Relaxed structures: CuIn

In CuIn, every Cu atom was replaced by Ni, Ag or Au. Each began in the structure of CuIn, and the atoms and the lattice relaxed within its symmetry.

NiIn (Pm-3m), relaxed in PBE (VASP):
{"group": "Pm-3m", "cell": {"a": 3.154}, "sites": [["In", "1a", 0, 0, 0], ["Ni", "1b", 0.5, 0.5, 0.5]]}

AgIn (P4/mmm), unstable to distortion according to a learned potential, relaxed in PBE (VASP):
{"group": "P4/mmm", "cell": {"a": 3.158, "c": 4.271}, "sites": [["Ag", "1d", 0.5, 0.5, 0.5], ["In", "1a", 0, 0, 0]]}

AuIn (P4/mmm), relaxed in PBE (VASP):
{"group": "P4/mmm", "cell": {"a": 3.853, "c": 2.891}, "sites": [["Au", "1d", 0.5, 0.5, 0.5], ["In", "1a", 0, 0, 0]]}

AgIn (P4/mmm), held on the lattice of CuIn, relaxed in PBE (VASP):
{"group": "P4/mmm", "cell": {"a": 3.123, "c": 3.662}, "sites": [["Ag", "1d", 0.5, 0.5, 0.5], ["In", "1a", 0, 0, 0]]}
